Relaxed structures: Mg2Zn3S4Se

One point defect at a time was put into Mg2Zn3S4Se: S vacancy (site 4 of 4); Zn-on-S antisite (site 4 of 4); Zn vacancy (site 1 of 3). The perfect cell has 30 atoms. Its lattice was held, and the atoms relaxed.

Mg2Zn3S4Se (Imm2), relaxed in r2SCAN:
{"group": "Imm2", "cell": {"a": 3.915, "b": 3.927, "c": 27.855}, "sites": [["Mg", "2a", 0, 0, 0.6945], ["Mg", "2a", 0, 0, 0.9032], ["S", "2b", 0, 0.5, 0.0489], ["S", "2b", 0, 0.5, 0.4554], ["S", "2b", 0, 0.5, 0.6426], ["S", "2b", 0, 0.5, 0.8514], ["Se", "2b", 0, 0.5, 0.2523], ["Zn", "2a", 0, 0, 0.0954], ["Zn", "2a", 0, 0, 0.3042], ["Zn", "2a", 0, 0, 0.5021]]}

A neutral S vacancy (site 4 of 4) in Mg2Zn3S4Se (Imm2), 30-atom cell, relaxed in r2SCAN:
29
Lattice="3.9151 3.9273 0 7.8301 -3.9273 0 -1.9575 -1.9637 -13.9274" pbc="T T T"
Zn 0.06 -0.008 -13.923
Zn 4.006 0.03 -13.922
S 5.937 -3.933 -12.587
S 2.022 0.007 -12.598
S 5.957 -0.011 -12.598
Zn 2.009 -1.964 -11.296
Zn 5.907 -1.968 -11.273
Zn 1.988 1.96 -11.274
S 0.036 -2.007 -9.956
S 7.856 -1.951 -9.923
S 3.942 -1.938 -9.938
Mg 0.024 -0.039 -8.529
Mg 7.729 0.043 -8.473
Mg 3.892 -0.005 -8.41
Se 5.853 -3.882 -6.922
Se 1.892 -0.15 -6.786
Se 5.817 0.125 -6.758
Zn 9.271 -1.985 -5.811
Zn 5.742 -1.908 -5.435
Zn 5.389 1.939 -4.885
S 7.763 -2.014 -4.118
S 3.866 -1.918 -4.094
Mg 0.176 -0.231 -2.881
Mg 4.078 0.158 -2.831
Mg 7.922 0.022 -2.702
S 9.951 -0.047 -1.35
S 2.084 0.027 -1.346
S 5.956 0.005 -1.263
Zn 5.959 -1.997 -0.014

A neutral S vacancy (site 4 of 4) in Mg2Zn3S4Se (Imm2), 30-atom cell, relaxed in PBEsol:
29
Lattice="3.8923 3.9072 0 7.7847 -3.9072 0 -1.9462 -1.9536 -13.8934" pbc="T T T"
Zn 0.058 -0.01 -13.89
Zn 3.981 0.032 -13.891
S 5.903 -3.912 -12.558
S 2.01 0.007 -12.571
S 5.921 -0.012 -12.57
Zn 2 -1.954 -11.277
Zn 5.875 -1.958 -11.253
Zn 1.979 1.95 -11.255
S 0.039 -2 -9.947
S 3.923 -1.927 -9.928
S 7.814 -1.94 -9.912
Mg 0.029 -0.04 -8.511
Mg 7.683 0.042 -8.454
Mg 3.869 -0.006 -8.391
Se 5.821 -3.859 -6.893
Se 1.882 -0.166 -6.745
Se 5.781 0.136 -6.72
Zn 9.213 -1.977 -5.785
Zn 5.709 -1.899 -5.412
Zn 5.384 1.928 -4.883
S 7.705 -2.009 -4.102
S 3.831 -1.902 -4.087
Mg 0.176 -0.26 -2.885
Mg 4.051 0.189 -2.84
Mg 7.874 0.024 -2.684
S 2.071 0.026 -1.336
S 5.91 0.005 -1.25
S 9.9 -0.045 -1.334
Zn 5.922 -1.987 -0.012

A neutral Zn-on-S antisite (site 4 of 4) in Mg2Zn3S4Se (Imm2), 30-atom cell, relaxed in r2SCAN:
30
Lattice="3.9151 3.9273 0 7.8301 -3.9273 0 -1.9575 -1.9637 -13.9274" pbc="T T T"
Zn 7.826 -3.907 -13.822
Zn 3.92 -0.02 -13.822
S 5.845 -3.918 -12.576
S 5.9 -0.009 -12.576
S 1.958 0 -12.543
Zn 1.994 -1.969 -11.257
Zn 5.873 -1.964 -11.255
Zn 9.752 -1.958 -11.257
S 0 -1.964 -10.024
S 3.941 -1.989 -9.921
S 7.804 -1.939 -9.921
Mg 7.734 -3.965 -8.545
Mg 4.011 0.037 -8.545
Mg 7.83 0 -8.392
Se 1.958 0 -7.111
Se 5.901 -4.088 -6.782
Se 5.844 0.161 -6.782
Zn 5.873 -1.964 -5.628
Zn 2.212 -1.552 -5.227
Zn 1.703 1.552 -5.227
Zn 3.915 1.964 -4.658
S 7.621 -1.995 -4.085
S 4.124 -1.932 -4.085
Mg 0.102 0.001 -2.694
Mg 3.813 -0.001 -2.694
Mg 7.83 0 -2.705
S 5.833 0.048 -1.285
S 9.827 -0.048 -1.285
S 1.958 0 -1.168
Zn 5.873 -1.964 -0.003

A neutral Zn-on-S antisite (site 4 of 4) in Mg2Zn3S4Se (Imm2), 30-atom cell, relaxed in PBEsol:
30
Lattice="3.8923 3.9072 0 7.7847 -3.9072 0 -1.9462 -1.9536 -13.8934" pbc="T T T"
Zn 7.778 -3.891 -13.79
Zn 3.899 -0.016 -13.79
S 5.808 -3.896 -12.546
S 1.946 0 -12.513
S 5.869 -0.011 -12.546
Zn 1.993 -1.959 -11.236
Zn 5.838 -1.954 -11.231
Zn 9.684 -1.949 -11.236
S 0 -1.954 -10.027
S 3.923 -1.994 -9.893
S 7.754 -1.913 -9.893
Mg 7.651 -3.949 -8.541
Mg 4.026 0.042 -8.541
Mg 7.785 0 -8.32
Se 1.946 0 -7.145
Se 5.89 -4.113 -6.702
Se 5.787 0.206 -6.702
Zn 5.838 -1.954 -5.627
Zn 2.22 -1.414 -5.165
Zn 1.672 1.414 -5.165
Zn 3.892 1.954 -4.75
S 7.565 -1.981 -4.071
S 4.112 -1.926 -4.071
Mg 0.114 -0.038 -2.724
Mg 3.778 0.038 -2.724
Mg 7.785 0 -2.677
S 9.786 -0.052 -1.275
S 5.783 0.052 -1.275
S 1.946 0 -1.161
Zn 5.838 -1.954 -0.011

A neutral Zn vacancy (site 1 of 3) in Mg2Zn3S4Se (Imm2), 30-atom cell, spin-polarized, relaxed in r2SCAN:
29
Lattice="3.9151 3.9273 0 7.8301 -3.9273 0 -1.9575 -1.9637 -13.9274" pbc="T T T"
Zn 3.916 -3.936 -13.883
Zn 0 0 -13.882
Zn 3.915 0.009 -13.883
S 5.871 -3.929 -12.565
S 1.959 0.001 -12.565
S 5.873 0 -12.566
Zn 1.959 -1.963 -11.274
Zn 5.871 -1.964 -11.274
Zn 1.958 1.964 -11.27
S 0.003 -1.95 -9.957
S 3.915 -1.964 -9.952
S 7.827 -1.977 -9.957
Mg 0 0 -8.475
Mg 3.895 0.015 -8.516
Mg 7.85 -0.015 -8.516
Se 5.86 -3.983 -6.859
Se 5.873 0 -6.912
Se 1.97 0.056 -6.859
Zn 5.873 -1.999 -5.429
Zn 1.957 -1.928 -5.429
S 3.915 -1.964 -4.141
S 7.75 -1.951 -4.143
S 3.995 1.951 -4.143
Mg 0 0 -2.753
Mg 3.917 0.018 -2.707
Mg 7.828 -0.018 -2.707
S 1.952 0.005 -1.252
S 9.793 -0.005 -1.252
S 5.873 0 -1.232

A neutral Zn vacancy (site 1 of 3) in Mg2Zn3S4Se (Imm2), 30-atom cell, spin-polarized, relaxed in PBEsol (doubtful):
29
Lattice="3.8923 3.9072 0 7.7847 -3.9072 0 -1.9462 -1.9536 -13.8934" pbc="T T T"
Zn 3.891 -3.916 -13.852
Zn 3.894 0.009 -13.852
Zn 0 0 -13.849
S 5.835 -3.908 -12.538
S 1.95 0.001 -12.538
S 5.838 0 -12.538
Zn 1.949 -1.955 -11.252
Zn 5.836 -1.952 -11.252
Zn 1.946 1.954 -11.249
S 3.892 -1.954 -9.936
S 7.78 -1.967 -9.946
S 0.005 -1.94 -9.946
Mg 3.84 0.014 -8.488
Mg 7.837 -0.014 -8.488
Mg 0 0 -8.446
Se 5.838 0 -6.867
Se 5.839 -4.084 -6.776
Se 1.946 0.177 -6.776
Zn 5.863 -2.033 -5.399
Zn 1.922 -1.874 -5.399
S 3.892 -1.954 -4.158
S 7.769 -1.958 -4.183
S 3.908 1.958 -4.183
Mg 0 0 -2.751
Mg 3.9 0.045 -2.721
Mg 7.777 -0.045 -2.721
S 1.947 0.005 -1.24
S 5.838 0 -1.225
S 9.73 -0.005 -1.24
